Relaxed structures: FePtNi2

In FePtNi2, every Ni atom was replaced by Mn or Pd. Each began in the structure of FePtNi2, and the atoms and the lattice relaxed within its symmetry.

FePtNi2 (F-43m), unstable to distortion according to a learned potential, relaxed in PBEsol (GPAW) (doubtful):
{"group": "F-43m", "cell": {"a": 5.724}, "sites": [["Fe", "4a", 0, 0, 0], ["Ni", "4b", 0, 0, 0.5], ["Ni", "4d", 0.25, 0.25, 0.75], ["Pt", "4c", 0.25, 0.25, 0.25]]}

FePtPd2 (F-43m), held on the lattice of FePtNi2, spin-polarized, relaxed in PBEsol (GPAW):
{"group": "F-43m", "cell": {"a": 5.724}, "sites": [["Fe", "4a", 0, 0, 0], ["Pd", "4b", 0, 0, 0.5], ["Pd", "4d", 0.25, 0.25, 0.75], ["Pt", "4c", 0.25, 0.25, 0.25]]}
